Relaxed structures: NbS2

In a sheet of NbS2, one Nb atom in 12 was replaced by V or Bi. All runs used one cell of 36 atoms, in which the atoms and the in-plane lattice relaxed.

A sheet of NbS2, relaxed in PBEsol (VASP):
36
Lattice="-11.5149 0 0 5.7575 -9.9722 0 0 0 16.1049" pbc="T T F"
S -4.798 -8.31 6.512
S 0.96 -8.31 6.512
S -1.919 -6.648 6.512
S 3.838 -6.648 6.512
S -4.798 -4.986 6.512
S 0.96 -4.986 6.512
S -7.677 -3.324 6.512
S -1.919 -3.324 6.512
S -4.798 -1.662 6.512
S 0.96 -1.662 6.512
S -7.677 0 6.512
S -1.919 0 6.512
Nb -2.879 -8.31 8.052
Nb 2.879 -8.31 8.052
Nb -5.757 -6.648 8.052
Nb 0 -6.648 8.052
Nb -2.879 -4.986 8.052
Nb 2.879 -4.986 8.052
Nb -5.757 -3.324 8.052
Nb 0 -3.324 8.052
Nb -8.636 -1.662 8.052
Nb -2.879 -1.662 8.052
Nb -5.757 0 8.052
Nb 0 0 8.052
S -0.96 -8.31 9.593
S 4.798 -8.31 9.593
S -3.838 -6.648 9.593
S 1.919 -6.648 9.593
S -6.717 -4.986 9.593
S -0.96 -4.986 9.593
S -3.838 -3.324 9.593
S 1.919 -3.324 9.593
S -6.717 -1.662 9.593
S -0.96 -1.662 9.593
S -9.596 0 9.593
S -3.838 0 9.593

V substituting for Nb in a sheet of NbS2, 1 in 12, spin-polarized, relaxed in PBEsol (VASP):
36
Lattice="-11.476 0 0 5.738 -9.9385 0 0 0 16.1049" pbc="T T F"
S -4.824 -8.355 6.535
S 0.973 -8.283 6.52
S -1.921 -6.64 6.52
S 3.827 -6.629 6.507
S -4.79 -4.984 6.52
S 0.948 -4.955 6.52
S -7.659 -3.299 6.52
S -1.911 -3.31 6.507
S -4.765 -1.656 6.52
S 0.914 -1.584 6.535
S -7.654 0 6.507
S -1.829 0 6.535
Nb -2.913 -8.308 8.052
Nb 2.913 -8.308 8.052
Nb -5.738 -6.677 8.052
Nb 0 -6.626 8.052
Nb -2.869 -4.969 8.052
Nb 2.869 -4.969 8.052
Nb -5.738 -3.313 8.052
Nb 0 -3.261 8.052
Nb -8.652 -1.631 8.052
Nb -2.825 -1.631 8.052
Nb -5.738 0 8.052
V 0 0 8.052
S 4.824 -8.355 9.57
S -0.973 -8.283 9.585
S -3.827 -6.629 9.598
S 1.921 -6.64 9.585
S -6.686 -4.984 9.585
S -0.948 -4.955 9.585
S -3.817 -3.299 9.585
S 1.911 -3.31 9.598
S -6.711 -1.656 9.585
S -0.914 -1.584 9.57
S -9.647 0 9.57
S -3.822 0 9.598

Bi substituting for Nb in a sheet of NbS2, 1 in 12, relaxed in PBEsol (VASP):
36
Lattice="-11.7439 0.0245 0 5.8932 -10.2249 0 0 0 16.1049" pbc="T T F"
S -4.783 -8.297 6.549
S -7.754 -6.729 6.48
S -1.896 -6.731 6.533
S 1.039 -5.145 6.525
S -4.86 -5.028 6.502
S -7.774 -3.435 6.467
S -1.948 -3.416 6.512
S 1.082 -1.925 6.545
S -4.976 -1.691 6.546
S 3.666 -10.187 6.622
S 0.967 -8.48 6.565
S -1.978 -10.2 6.665
Nb 2.988 -8.255 8.041
Nb -3.095 -1.911 8.047
Nb -0.032 -10.142 8.056
Nb -2.891 -8.259 8.075
Nb 0.079 -6.755 8.068
Nb -5.787 -6.618 8.061
Nb -8.728 -5.08 8.065
Nb -2.962 -5.098 8.071
Nb -0.065 -3.61 8.059
Nb -5.935 -3.428 8.068
Nb -8.805 -1.949 8.082
Bi -0.019 -0.035 8.052
S 1.986 -10.212 9.427
S -1.102 -1.922 9.541
S -9.562 -0.003 9.483
S -0.937 -8.481 9.577
S -6.924 -8.31 9.575
S 1.942 -6.754 9.632
S -1.017 -5.179 9.616
S -6.864 -5.062 9.639
S -3.988 -3.454 9.633
S 1.912 -3.476 9.617
S -6.821 -1.693 9.552
S -3.941 -6.768 9.657
